Relaxed structures: PtCu5Al4

In PtCu5Al4, every Al atom was replaced by Ti, Co or In. Each began in the structure of PtCu5Al4, and the atoms and the lattice relaxed within its symmetry.

PtCu5Al4 (P3m1), relaxed in PBEsol:
{"group": "P3m1", "cell": {"a": 2.705, "c": 21.246}, "sites": [["Al", "1a", 0, 0, 0.1336], ["Al", "1a", 0, 0, 0.3625], ["Al", "1a", 0, 0, 0.557], ["Al", "1c", "2/3", "1/3", 0.2478], ["Cu", "1a", 0, 0, 0.9447], ["Cu", "1c", "2/3", "1/3", 0.0376], ["Cu", "1c", "2/3", "1/3", 0.4609], ["Cu", "1c", "2/3", "1/3", 0.6504], ["Cu", "1c", "2/3", "1/3", 0.8531], ["Pt", "1a", 0, 0, 0.7523]]}

PtCu5In4 (P3m1), held on the lattice of PtCu5Al4, relaxed in PBEsol:
{"group": "P3m1", "cell": {"a": 2.705, "c": 21.246}, "sites": [["Cu", "1a", 0, 0, 0.9352], ["Cu", "1c", "2/3", "1/3", 0.0188], ["Cu", "1c", "2/3", "1/3", 0.4705], ["Cu", "1c", "2/3", "1/3", 0.6645], ["Cu", "1c", "2/3", "1/3", 0.8522], ["In", "1a", 0, 0, 0.1174], ["In", "1a", 0, 0, 0.3707], ["In", "1a", 0, 0, 0.5683], ["In", "1c", "2/3", "1/3", 0.2438], ["Pt", "1a", 0, 0, 0.7585]]}
